Relaxed structures: ZnSe

In ZnSe, one Zn atom in 18 was replaced by C, Mo or W. All runs used one cell of 36 atoms, in which the atoms and the lattice relaxed.

C substituting for Zn in ZnSe (P63mc), 1 in 18, relaxed in r2SCAN:
{"group": "R3m", "cell": {"a": 11.954, "c": 19.629}, "sites": [["C", "3a", 0, 0, 0.5569], ["Se", "3a", 0, 0, 0.0153], ["Se", "3a", 0, 0, 0.3483], ["Se", "3a", 0, 0, 0.6751], ["Se", "9b", 0.2106, 0.1053, 0.5181], ["Se", "9b", 0.2216, 0.1108, 0.8474], ["Se", "9b", 0.2219, 0.4439, 0.849], ["Se", "18c", 0.001, 0.3337, 0.0158], ["Zn", "3a", 0, 0, 0.2236], ["Zn", "3a", 0, 0, 0.8906], ["Zn", "9b", 0.2202, 0.1101, 0.7221], ["Zn", "9b", 0.2202, 0.1101, 0.3927], ["Zn", "9b", 0.2222, 0.4444, 0.7243], ["Zn", "18c", 0.0005, 0.3317, 0.5574]]}

C substituting for Zn in ZnSe (P63mc), 1 in 18, relaxed in PBEsol:
{"group": "R3m", "cell": {"a": 11.883, "c": 19.501}, "sites": [["C", "3a", 0, 0, 0.5569], ["Se", "3a", 0, 0, 0.0153], ["Se", "3a", 0, 0, 0.3484], ["Se", "3a", 0, 0, 0.6737], ["Se", "9b", 0.2086, 0.1043, 0.5187], ["Se", "9b", 0.2215, 0.1108, 0.8472], ["Se", "9b", 0.2219, 0.4438, 0.849], ["Se", "18c", 0.0012, 0.3338, 0.0159], ["Zn", "3a", 0, 0, 0.2235], ["Zn", "3a", 0, 0, 0.8906], ["Zn", "9b", 0.2199, 0.1099, 0.7218], ["Zn", "9b", 0.2201, 0.11, 0.3931], ["Zn", "9b", 0.2222, 0.4444, 0.7242], ["Zn", "18c", 0.0004, 0.3315, 0.5573]]}

Mo substituting for Zn in ZnSe (P63mc), 1 in 18, spin-polarized, relaxed in r2SCAN:
{"group": "R3m", "cell": {"a": 12.036, "c": 19.717}, "sites": [["Mo", "3a", 0, 0, 0.5522], ["Se", "3a", 0, 0, 0.0157], ["Se", "3a", 0, 0, 0.3505], ["Se", "3a", 0, 0, 0.6801], ["Se", "9b", 0.2193, 0.4387, 0.1817], ["Se", "9b", 0.2214, 0.1107, 0.1824], ["Se", "9b", 0.2218, 0.1109, 0.8489], ["Se", "18c", 0.0004, 0.3342, 0.349], ["Zn", "3a", 0, 0, 0.2255], ["Zn", "3a", 0, 0, 0.891], ["Zn", "9b", 0.2208, 0.1104, 0.724], ["Zn", "9b", 0.2211, 0.4422, 0.0569], ["Zn", "9b", 0.2221, 0.111, 0.0575], ["Zn", "18c", 0.0008, 0.3357, 0.5578]]}

Mo substituting for Zn in ZnSe (P63mc), 1 in 18, spin-polarized, relaxed in PBEsol:
{"group": "R3m", "cell": {"a": 11.967, "c": 19.662}, "sites": [["Mo", "3a", 0, 0, 0.5538], ["Se", "3a", 0, 0, 0.0158], ["Se", "3a", 0, 0, 0.3496], ["Se", "3a", 0, 0, 0.6793], ["Se", "9b", 0.2214, 0.1107, 0.8485], ["Se", "9b", 0.2216, 0.1108, 0.1823], ["Se", "9b", 0.2218, 0.4435, 0.182], ["Se", "18c", 0.0002, 0.334, 0.349], ["Zn", "3a", 0, 0, 0.2251], ["Zn", "3a", 0, 0, 0.8914], ["Zn", "9b", 0.2216, 0.4432, 0.0564], ["Zn", "9b", 0.2219, 0.111, 0.0577], ["Zn", "9b", 0.2222, 0.1111, 0.7241], ["Zn", "18c", 0.0011, 0.332, 0.8913]]}

W substituting for Zn in ZnSe (P63mc), 1 in 18, spin-polarized, relaxed in r2SCAN:
{"group": "R3m", "cell": {"a": 12.007, "c": 19.892}, "sites": [["Se", "3a", 0, 0, 0.015], ["Se", "3a", 0, 0, 0.3469], ["Se", "3a", 0, 0, 0.6925], ["Se", "9b", 0.2215, 0.4429, 0.5171], ["Se", "9b", 0.222, 0.111, 0.512], ["Se", "9b", 0.2221, 0.4442, 0.8478], ["Se", "18c", 0.0011, 0.3344, 0.3477], ["W", "3a", 0, 0, 0.5659], ["Zn", "3a", 0, 0, 0.223], ["Zn", "3a", 0, 0, 0.8909], ["Zn", "9b", 0.2195, 0.4389, 0.3939], ["Zn", "9b", 0.2219, 0.4437, 0.0542], ["Zn", "9b", 0.2222, 0.4443, 0.7237], ["Zn", "18c", 0.0001, 0.3348, 0.8906]]}

W substituting for Zn in ZnSe (P63mc), 1 in 18, spin-polarized, relaxed in PBEsol:
{"group": "R3m", "cell": {"a": 11.938, "c": 19.781}, "sites": [["Se", "3a", 0, 0, 0.0149], ["Se", "3a", 0, 0, 0.3473], ["Se", "3a", 0, 0, 0.6915], ["Se", "9b", 0.2195, 0.1098, 0.5125], ["Se", "9b", 0.2215, 0.443, 0.5168], ["Se", "9b", 0.2222, 0.1111, 0.1812], ["Se", "18c", 0.0002, 0.3323, 0.681], ["W", "3a", 0, 0, 0.5658], ["Zn", "3a", 0, 0, 0.2234], ["Zn", "3a", 0, 0, 0.8909], ["Zn", "9b", 0.2192, 0.4385, 0.3935], ["Zn", "9b", 0.2218, 0.4436, 0.0542], ["Zn", "9b", 0.222, 0.111, 0.0571], ["Zn", "18c", 0, 0.3346, 0.8907]]}
